Relaxed structures: ZrNb2V3N6

A uniaxial stress strained ZrNb2V3N6 along [0001]. Positive strain is tensile. The atoms and the rest of the lattice relaxed, so that the only stress is the imposed one.

ZrNb2V3N6 (P3m1), relaxed in PBE (Quantum ESPRESSO):
{"group": "P3m1", "cell": {"a": 2.923, "c": 16.078}, "sites": [["N", "1b", "1/3", "2/3", 0.0005], ["N", "1b", "1/3", "2/3", 0.1724], ["N", "1b", "1/3", "2/3", 0.3468], ["N", "1b", "1/3", "2/3", 0.504], ["N", "1b", "1/3", "2/3", 0.6606], ["N", "1b", "1/3", "2/3", 0.8155], ["Nb", "1a", 0, 0, 0.26], ["Nb", "1c", "2/3", "1/3", 0.0844], ["V", "1a", 0, 0, 0.5824], ["V", "1c", "2/3", "1/3", 0.4258], ["V", "1c", "2/3", "1/3", 0.7403], ["Zr", "1a", 0, 0, 0.9074]]}

ZrNb2V3N6 (P3m1), -1% uniaxial strain along [0001], relaxed in PBE (Quantum ESPRESSO):
{"group": "P3m1", "cell": {"a": 2.93, "c": 15.916}, "sites": [["N", "1b", "1/3", "2/3", 0.0003], ["N", "1b", "1/3", "2/3", 0.1724], ["N", "1b", "1/3", "2/3", 0.3468], ["N", "1b", "1/3", "2/3", 0.504], ["N", "1b", "1/3", "2/3", 0.6605], ["N", "1b", "1/3", "2/3", 0.8156], ["Nb", "1a", 0, 0, 0.2602], ["Nb", "1c", "2/3", "1/3", 0.0844], ["V", "1a", 0, 0, 0.5824], ["V", "1c", "2/3", "1/3", 0.426], ["V", "1c", "2/3", "1/3", 0.7402], ["Zr", "1a", 0, 0, 0.9073]]}

ZrNb2V3N6 (P3m1), +1% uniaxial strain along [0001], relaxed in PBE (Quantum ESPRESSO):
{"group": "P3m1", "cell": {"a": 2.917, "c": 16.238}, "sites": [["N", "1b", "1/3", "2/3", 0.0006], ["N", "1b", "1/3", "2/3", 0.1723], ["N", "1b", "1/3", "2/3", 0.3468], ["N", "1b", "1/3", "2/3", 0.5039], ["N", "1b", "1/3", "2/3", 0.6606], ["N", "1b", "1/3", "2/3", 0.8153], ["Nb", "1a", 0, 0, 0.2599], ["Nb", "1c", "2/3", "1/3", 0.0844], ["V", "1a", 0, 0, 0.5825], ["V", "1c", "2/3", "1/3", 0.4257], ["V", "1c", "2/3", "1/3", 0.7404], ["Zr", "1a", 0, 0, 0.9076]]}

ZrNb2V3N6 (P3m1), +2% uniaxial strain along [0001], relaxed in PBE (Quantum ESPRESSO):
{"group": "P3m1", "cell": {"a": 2.911, "c": 16.399}, "sites": [["N", "1b", "1/3", "2/3", 0.0008], ["N", "1b", "1/3", "2/3", 0.1723], ["N", "1b", "1/3", "2/3", 0.3469], ["N", "1b", "1/3", "2/3", 0.5039], ["N", "1b", "1/3", "2/3", 0.6606], ["N", "1b", "1/3", "2/3", 0.8151], ["Nb", "1a", 0, 0, 0.2597], ["Nb", "1c", "2/3", "1/3", 0.0844], ["V", "1a", 0, 0, 0.5825], ["V", "1c", "2/3", "1/3", 0.4256], ["V", "1c", "2/3", "1/3", 0.7405], ["Zr", "1a", 0, 0, 0.9077]]}

ZrNb2V3N6 (P3m1), +2% uniaxial strain along [0001], other dimensions held, relaxed in PBE (Quantum ESPRESSO):
{"group": "P3m1", "cell": {"a": 2.923, "c": 16.399}, "sites": [["N", "1b", "1/3", "2/3", 0.0009], ["N", "1b", "1/3", "2/3", 0.1723], ["N", "1b", "1/3", "2/3", 0.3467], ["N", "1b", "1/3", "2/3", 0.5038], ["N", "1b", "1/3", "2/3", 0.6607], ["N", "1b", "1/3", "2/3", 0.8153], ["Nb", "1a", 0, 0, 0.2597], ["Nb", "1c", "2/3", "1/3", 0.0844], ["V", "1a", 0, 0, 0.5825], ["V", "1c", "2/3", "1/3", 0.4256], ["V", "1c", "2/3", "1/3", 0.7406], ["Zr", "1a", 0, 0, 0.9078]]}
